Relaxed structures: BaY2O4

In BaY2O4, one Ba atom in 4 was replaced by Sc, La or Ac. All runs used one cell of 28 atoms, in which the atoms and the lattice relaxed.

BaY2O4 (Cmcm), relaxed in vdW-DF3-opt1 (Quantum ESPRESSO):
{"group": "Cmcm", "cell": {"a": 3.416, "b": 11.258, "c": 11.36}, "sites": [["Ba", "4c", 0, 0.1129, 0.75], ["O", "4a", 0, 0, 0], ["O", "4c", 0, 0.4393, 0.75], ["O", "8f", 0, 0.261, 0.1026], ["Y", "8f", 0, 0.3659, 0.5705]]}

BaY2O4 (Cmcm), relaxed in r2SCAN+SOC (our DFT code):
{"group": "Cmcm", "cell": {"a": 3.429, "b": 11.309, "c": 11.411}, "sites": [["Ba", "4c", 0, 0.1124, 0.75], ["O", "4a", 0, 0, 0], ["O", "4c", 0, 0.44, 0.75], ["O", "8f", 0, 0.261, 0.1022], ["Y", "8f", 0, 0.3656, 0.5708]]}

Sc substituting for Ba in BaY2O4 (Cmcm), 1 in 4, relaxed in r2SCAN (our DFT code):
28
Lattice="-1.6542 5.5455 0 6.8024 0.0559 0 -3.4012 -0.028 -11.2144" pbc="T T T"
O -1.634 5.527 -11.125
Y 0.033 4.092 -10.391
Y -3.396 4.038 -10.338
O -1.717 2.658 -9.937
O 1.94 2.438 -9.846
Sc 3.157 1.22 -8.411
Ba -0.103 1.273 -8.411
O -3.764 5.243 -8.411
O 0.25 5.168 -8.411
O 1.94 2.438 -6.976
O -1.717 2.658 -6.884
Y 3.406 4.094 -6.484
Y 0.033 4.092 -6.43
O -1.634 5.527 -5.696
O 1.74 5.508 -5.572
Y -1.684 1.452 -4.882
Y 1.757 1.461 -4.847
O 0.051 2.913 -4.562
O 3.424 2.962 -4.513
O 1.722 0.711 -2.782
O 5.124 0.738 -2.825
Ba -1.637 4.263 -2.8
Ba 1.764 4.291 -2.807
O 0.023 2.934 -1.094
O 3.452 2.941 -1.045
Y 5.158 1.489 -0.76
Y 1.717 1.48 -0.725
O 5.142 5.536 -0.035

Sc substituting for Ba in BaY2O4 (Cmcm), 1 in 4, relaxed in PBEsol (our DFT code):
28
Lattice="-1.6444 5.5112 0 6.7464 0.0509 0 -3.3732 -0.0255 -11.1173" pbc="T T T"
O -1.627 5.491 -11.025
Y -3.366 4.018 -10.252
Y 0.031 4.068 -10.306
O 1.92 2.423 -9.755
O -1.702 2.637 -9.845
Sc 3.138 1.215 -8.338
Ba -0.098 1.266 -8.338
O 0.248 5.142 -8.338
O -3.73 5.216 -8.338
O 1.92 2.423 -6.921
O -1.702 2.637 -6.831
Y 0.031 4.068 -6.37
Y 3.38 4.069 -6.424
O -1.627 5.491 -5.651
O 1.722 5.47 -5.523
Y -1.672 1.443 -4.839
Y 1.739 1.45 -4.808
O 0.045 2.901 -4.509
O 3.394 2.94 -4.468
O 1.705 0.695 -2.762
O 5.078 0.721 -2.797
Ba -1.63 4.236 -2.771
Ba 1.743 4.262 -2.788
O 0.021 2.915 -1.091
O 3.419 2.926 -1.049
Y 5.112 1.475 -0.751
Y 1.701 1.469 -0.72
O 5.095 5.495 -0.036

Sc substituting for Ba in BaY2O4 (Cmcm), 1 in 4, relaxed in r2SCAN+SOC (our DFT code):
28
Lattice="-1.6554 5.5468 0 6.8022 0.0545 0 -3.4011 -0.0272 -11.2111" pbc="T T T"
O -1.636 5.528 -11.122
Y 0.032 4.095 -10.388
Y -3.396 4.04 -10.335
O -1.718 2.658 -9.934
O 1.941 2.437 -9.843
Sc 3.16 1.221 -8.408
Ba -0.1 1.274 -8.408
O -3.762 5.244 -8.408
O 0.251 5.169 -8.408
O 1.941 2.437 -6.974
O -1.718 2.658 -6.883
Y 3.406 4.095 -6.482
Y 0.032 4.095 -6.428
O -1.636 5.528 -5.695
O 1.737 5.507 -5.572
Y -1.684 1.454 -4.88
Y 1.757 1.461 -4.846
O 0.05 2.914 -4.561
O 3.424 2.961 -4.511
O 1.721 0.71 -2.782
O 5.122 0.737 -2.824
Ba -1.64 4.264 -2.798
Ba 1.761 4.292 -2.808
O 0.023 2.934 -1.095
O 3.451 2.941 -1.044
Y 5.158 1.488 -0.759
Y 1.717 1.481 -0.726
O 5.138 5.534 -0.034

Sc substituting for Ba in BaY2O4 (Cmcm), 1 in 4, relaxed in HSE06 (our DFT code):
28
Lattice="-1.6456 5.5367 0 6.7903 0.0629 0 -3.3951 -0.0314 -11.1882" pbc="T T T"
O -1.628 5.521 -11.101
Y 0.03 4.092 -10.375
Y -3.388 4.026 -10.317
O -1.705 2.661 -9.924
O 1.95 2.427 -9.822
Sc 3.135 1.201 -8.391
Ba -0.115 1.273 -8.391
O -3.756 5.235 -8.391
O 0.243 5.16 -8.391
O 1.95 2.427 -6.961
O -1.705 2.661 -6.858
Y 3.402 4.089 -6.465
Y 0.03 4.092 -6.408
O -1.628 5.521 -5.682
O 1.741 5.503 -5.562
Y -1.674 1.453 -4.867
Y 1.761 1.463 -4.834
O 0.057 2.909 -4.553
O 3.421 2.961 -4.502
O 1.722 0.705 -2.776
O 5.117 0.736 -2.818
Ba -1.625 4.264 -2.79
Ba 1.77 4.296 -2.804
O 0.026 2.93 -1.092
O 3.452 2.94 -1.041
Y 5.156 1.494 -0.76
Y 1.721 1.484 -0.727
O 5.137 5.535 -0.032

La substituting for Ba in BaY2O4 (Cmcm), 1 in 4, relaxed in r2SCAN (our DFT code):
28
Lattice="-1.7068 5.6215 0 6.8303 0.001 0 -3.4151 -0.0005 -11.2921" pbc="T T T"
O -1.694 5.603 -11.258
O 3.403 0.013 -11.222
Y -3.422 4.127 -10.488
Y 0.006 4.113 -10.477
O -1.775 2.636 -10.025
O 1.778 2.61 -10.043
Ba 0.005 1.285 -8.469
La 3.411 1.266 -8.469
O -3.559 5.105 -8.469
O 0.139 5.068 -8.469
O -1.775 2.636 -6.913
O 1.778 2.61 -6.895
Y 0.006 4.113 -6.461
Y 3.408 4.128 -6.45
O 3.403 0.013 -5.716
O -1.694 5.603 -5.68
Y -1.713 1.489 -4.876
Y 1.714 1.482 -4.87
O 0.001 2.948 -4.547
O 3.416 2.958 -4.505
O 1.708 0.682 -2.814
O 5.124 0.683 -2.832
Ba -1.706 4.328 -2.835
Ba 1.709 4.329 -2.811
O 3.416 2.948 -1.099
O 0.001 2.957 -1.141
Y 1.702 1.49 -0.771
Y 5.129 1.483 -0.776

La substituting for Ba in BaY2O4 (Cmcm), 1 in 4, relaxed in PBEsol (our DFT code):
28
Lattice="-1.6933 5.5827 0 6.778 0.0014 0 -3.389 -0.0007 -11.1984" pbc="T T T"
O -1.681 5.565 -11.162
O 3.377 0.014 -11.128
Y -3.396 4.101 -10.404
Y 0.006 4.086 -10.391
O 1.765 2.591 -9.952
O -1.76 2.616 -9.936
Ba 0.004 1.274 -8.399
La 3.383 1.262 -8.399
O 0.139 5.044 -8.399
O -3.532 5.078 -8.399
O -1.76 2.616 -6.862
O 1.765 2.591 -6.846
Y 0.006 4.086 -6.406
Y 3.382 4.103 -6.394
O 3.377 0.014 -5.669
O -1.681 5.565 -5.635
Y -1.7 1.477 -4.838
Y 1.701 1.471 -4.831
O 0.001 2.93 -4.501
O 3.389 2.939 -4.461
O 1.695 0.664 -2.791
O 5.084 0.665 -2.808
Ba -1.693 4.298 -2.812
Ba 1.696 4.299 -2.788
O 0 2.939 -1.138
O 3.39 2.93 -1.098
Y 1.689 1.478 -0.762
Y 5.09 1.471 -0.768

La substituting for Ba in BaY2O4 (Cmcm), 1 in 4, relaxed in vdW-DF3-opt1 (Quantum ESPRESSO):
28
Lattice="-1.7 5.5951 0 6.806 0.0018 0 -3.403 -0.0009 -11.234" pbc="T T T"
O 3.391 0.013 -11.162
O -1.687 5.578 -11.195
Y -3.411 4.113 -10.437
Y 0.007 4.094 -10.422
O -1.773 2.621 -9.966
O 1.777 2.596 -9.984
Ba 0.004 1.273 -8.425
La 3.398 1.273 -8.425
O 0.145 5.041 -8.425
O -3.552 5.075 -8.425
O -1.773 2.621 -6.885
O 1.777 2.596 -6.867
Y 0.007 4.094 -6.429
Y 3.395 4.115 -6.414
O 3.391 0.013 -5.689
O -1.687 5.578 -5.656
Y -1.707 1.48 -4.856
Y 1.708 1.473 -4.849
O 0.001 2.934 -4.52
O 3.403 2.946 -4.477
O 1.703 0.686 -2.798
O 5.106 0.687 -2.819
Ba -1.699 4.304 -2.819
Ba 1.704 4.305 -2.798
O 0 2.945 -1.14
O 3.404 2.935 -1.097
Y 1.696 1.481 -0.761
Y 5.111 1.474 -0.768

La substituting for Ba in BaY2O4 (Cmcm), 1 in 4, relaxed in r2SCAN+SOC (our DFT code):
28
Lattice="-1.7066 5.6216 0 6.831 0.0014 0 -3.4155 -0.0007 -11.2917" pbc="T T T"
O -1.694 5.604 -11.257
O 3.403 0.012 -11.222
Y -3.423 4.128 -10.488
Y 0.006 4.113 -10.476
O -1.776 2.635 -10.025
O 1.779 2.61 -10.043
Ba 0.005 1.285 -8.469
La 3.411 1.267 -8.469
O -3.559 5.106 -8.469
O 0.139 5.069 -8.469
O -1.776 2.635 -6.913
O 1.779 2.61 -6.895
Y 0.006 4.113 -6.461
Y 3.408 4.129 -6.449
O 3.403 0.012 -5.715
O -1.694 5.604 -5.68
Y -1.713 1.489 -4.875
Y 1.714 1.483 -4.87
O 0.001 2.948 -4.547
O 3.416 2.959 -4.504
O 1.709 0.681 -2.814
O 5.124 0.682 -2.832
Ba -1.706 4.329 -2.835
Ba 1.71 4.329 -2.811
O 3.417 2.948 -1.099
O 0.001 2.958 -1.142
Y 1.702 1.49 -0.77
Y 5.13 1.483 -0.776

La substituting for Ba in BaY2O4 (Cmcm), 1 in 4, relaxed in HSE06 (our DFT code):
28
Lattice="-1.7054 5.6111 0 6.8183 -0.001 0 -3.4091 0.0005 -11.2591" pbc="T T T"
O 3.397 0.014 -11.185
O -1.692 5.594 -11.226
Y -3.418 4.118 -10.454
Y 0.004 4.103 -10.442
O -1.774 2.631 -9.998
O 1.774 2.605 -10.016
Ba 0.004 1.276 -8.444
La 3.405 1.256 -8.444
O -3.551 5.099 -8.444
O 0.136 5.063 -8.444
O -1.774 2.631 -6.89
O 1.774 2.605 -6.872
Y 0.004 4.103 -6.446
Y 3.401 4.117 -6.434
O 3.397 0.014 -5.704
O -1.692 5.594 -5.662
Y -1.711 1.489 -4.862
Y 1.71 1.482 -4.856
O 0 2.94 -4.538
O 3.409 2.95 -4.493
O 1.705 0.673 -2.806
O 5.114 0.672 -2.824
Ba -1.704 4.329 -2.829
Ba 1.705 4.329 -2.8
O 3.409 2.94 -1.092
O 0 2.95 -1.136
Y 1.699 1.489 -0.767
Y 5.119 1.482 -0.773

Ac substituting for Ba in BaY2O4 (Cmcm), 1 in 4, relaxed in r2SCAN (our DFT code):
28
Lattice="-1.7126 5.6371 0 6.8549 0.0014 0 -3.4274 -0.0007 -11.3308" pbc="T T T"
O -1.704 5.624 -11.308
O 3.419 0.026 -11.249
Y -3.428 4.15 -10.552
Y 0.001 4.118 -10.524
O -1.765 2.648 -10.09
O 1.768 2.633 -10.103
Ba 0.002 1.279 -8.498
Ac 3.424 1.284 -8.498
O -3.52 5.049 -8.498
O 0.094 5.035 -8.498
O -1.765 2.648 -6.906
O 1.768 2.633 -6.893
Y 0.001 4.118 -6.472
Y 3.426 4.151 -6.444
O 3.419 0.026 -5.748
O -1.704 5.624 -5.688
Y -1.715 1.501 -4.876
Y 1.716 1.491 -4.878
O 0.002 2.957 -4.547
O 3.427 2.967 -4.51
O 1.714 0.679 -2.827
O 5.141 0.68 -2.838
Ba -1.712 4.344 -2.845
Ba 1.715 4.345 -2.821
O -0.001 2.966 -1.155
O 3.429 2.958 -1.119
Y 1.712 1.501 -0.79
Y 5.143 1.492 -0.787

Ac substituting for Ba in BaY2O4 (Cmcm), 1 in 4, relaxed in PBEsol (our DFT code):
28
Lattice="-1.6987 5.5964 0 6.7988 0.0012 0 -3.3994 -0.0006 -11.2373" pbc="T T T"
O 3.39 0.027 -11.153
O -1.689 5.585 -11.215
Y -3.401 4.122 -10.467
Y 0.001 4.091 -10.439
O -1.75 2.628 -10.001
O 1.752 2.613 -10.013
Ba 0.002 1.269 -8.428
Ac 3.396 1.278 -8.428
O -3.491 5.019 -8.428
O 0.091 5.008 -8.428
O -1.75 2.628 -6.855
O 1.752 2.613 -6.843
Y 0.001 4.091 -6.417
Y 3.398 4.123 -6.389
O 3.39 0.027 -5.703
O -1.689 5.585 -5.641
Y -1.701 1.488 -4.838
Y 1.702 1.479 -4.84
O 0.002 2.939 -4.501
O 3.399 2.947 -4.467
O 1.7 0.661 -2.804
O 5.1 0.661 -2.814
Ba -1.698 4.312 -2.822
Ba 1.701 4.312 -2.797
O -0.001 2.946 -1.152
O 3.401 2.939 -1.118
Y 1.698 1.489 -0.781
Y 5.101 1.479 -0.779

Ac substituting for Ba in BaY2O4 (Cmcm), 1 in 4, relaxed in r2SCAN+SOC (our DFT code):
28
Lattice="-1.7123 5.6358 0 6.8536 0.0013 0 -3.4268 -0.0007 -11.3308" pbc="T T T"
O 3.418 0.025 -11.25
O -1.703 5.623 -11.308
Y -3.428 4.149 -10.552
Y 0.001 4.118 -10.523
O -1.766 2.647 -10.089
O 1.769 2.631 -10.101
Ba 0.002 1.278 -8.498
Ac 3.423 1.285 -8.498
O -3.523 5.05 -8.498
O 0.095 5.037 -8.498
O -1.766 2.647 -6.907
O 1.769 2.631 -6.895
Y 0.001 4.118 -6.473
Y 3.425 4.15 -6.445
O 3.418 0.025 -5.746
O -1.703 5.623 -5.688
Y -1.715 1.5 -4.876
Y 1.716 1.49 -4.879
O 0.002 2.957 -4.548
O 3.426 2.966 -4.512
O 1.714 0.68 -2.828
O 5.141 0.68 -2.838
Ba -1.712 4.343 -2.845
Ba 1.715 4.344 -2.821
O -0.001 2.965 -1.153
O 3.429 2.958 -1.117
Y 1.712 1.501 -0.789
Y 5.143 1.491 -0.786

Ac substituting for Ba in BaY2O4 (Cmcm), 1 in 4, relaxed in HSE06 (our DFT code):
28
Lattice="-1.7115 5.6268 0 6.8414 -0.0014 0 -3.4207 0.0007 -11.2959" pbc="T T T"
O -1.703 5.615 -11.275
O 3.413 0.027 -11.21
Y -3.423 4.139 -10.515
Y 0 4.108 -10.488
O -1.764 2.645 -10.061
O 1.763 2.629 -10.074
Ba 0.002 1.268 -8.472
Ac 3.418 1.271 -8.472
O -3.514 5.044 -8.472
O 0.09 5.03 -8.472
O -1.764 2.645 -6.882
O 1.763 2.629 -6.87
Y 0 4.108 -6.456
Y 3.418 4.138 -6.429
O 3.413 0.027 -5.734
O -1.703 5.615 -5.668
Y -1.713 1.501 -4.862
Y 1.712 1.491 -4.864
O 0.001 2.949 -4.537
O 3.419 2.957 -4.499
O 1.711 0.671 -2.819
O 5.131 0.67 -2.829
Ba -1.711 4.346 -2.839
Ba 1.71 4.345 -2.809
O 3.422 2.949 -1.111
O -0.001 2.958 -1.149
Y 1.708 1.5 -0.786
Y 5.133 1.49 -0.784
